Sr3As2 (Immm)

Sr3As2 was derived from Sr3As2 (P-3m1) by relaxing it anew from a structure of space group Immm.

Method
We optimised the atoms and lattice with plane-wave PBEsol in GPAW, keeping the symmetry. We then ran the hybrid HSE06 (our DFT code) on the result. For comparison we relaxed it with the machine-learned potential PET-OMat-S and r2SCAN (VASP).

Computing times, on virtual CPUs of a shared AMD EPYC server
Method | k-points | One run
PBEsol (GPAW) | 6×6×6 | not given
r2SCAN (VASP) | 6×6×6 | not given
TASK (VASP) | 6×6×6 | not given
HISS (our DFT code) | 4×4×4 | 37 s on 2 CPUs
HSE06 (our DFT code) | 4×4×4 | 33 s on 2 CPUs
RPA@r2SCAN (VASP) | n/a | not given
PET-OMat-S | n/a | under 1 s on 1 CPU
One run is the wall time to compute the 5-atom cell from scratch, at fixed geometry with those k-points, plus any analysis of its bands, orbitals and charges, which differs between methods. Semilocal runs correct the energies, forces and stresses of HISS (our DFT code) and HSE06 (our DFT code) for a coarse k-mesh, and a single run's time leaves them out. The RPA's time for a cell covers about twenty starts of its program, on the primitive cell and several k-meshes, which count as one run.

The HSE06 k-mesh is coarse, which can put its gap about 0.1 eV off.

Structure
The crystal is orthorhombic (Immm). Its primitive cell in extended XYZ format, in Å:
5
Lattice="-4.5537 0 0 0 5.973 0 2.2769 -2.9865 -7.1723" pbc="T T T"
As 0 2.987 -5.038
As -2.277 0 -2.134
Sr 0 0 0
Sr -2.277 2.987 -2.974
Sr 0 0 -4.198

Sr has 4 As at 3.07 to 3.12 Å.

Properties
Property | Method and value
Band gap (eV) | PBEsol gives 0.02, HSE06 gives 0.61, r2SCAN gives 0.38
Formation energy (eV/atom) | PBEsol gives −1.009, PET-OMat-S gives −1.021, r2SCAN gives −1.250
Volume per atom (Å³) | PBEsol gives 39.02, PET-OMat-S gives 40.82, r2SCAN gives 40.45
Bulk modulus (GPa) | PET-OMat-S gives 24, r2SCAN gives 28
Harmonic-mean electron mass (m_e) | HSE06 gives 0.193, r2SCAN gives 0.190
Harmonic-mean hole mass (m_e) | HSE06 gives 0.69, r2SCAN gives 0.75
Shear modulus (GPa) | PET-OMat-S gives 10, r2SCAN gives 12

TASK in the program VASP disagrees on the band gap, giving 1.54 eV.

Stability
At 0 K, r2SCAN finds no imaginary vibration at the zone centre. In PBEsol another structure, of space group P-3m1, lies 87 meV/atom lower. The RPA's numerical error is about 5 meV per atom in a crystal with a clear gap and 15 in one without, or at times three times that, so it doesn't resolve smaller differences. In RPA@r2SCAN (VASP), at the PBEsol geometry and so with some strain energy, this crystal's formation energy from the elements is −1.168 eV/atom, and another structure, of space group P-3m1, lies 96 meV/atom lower.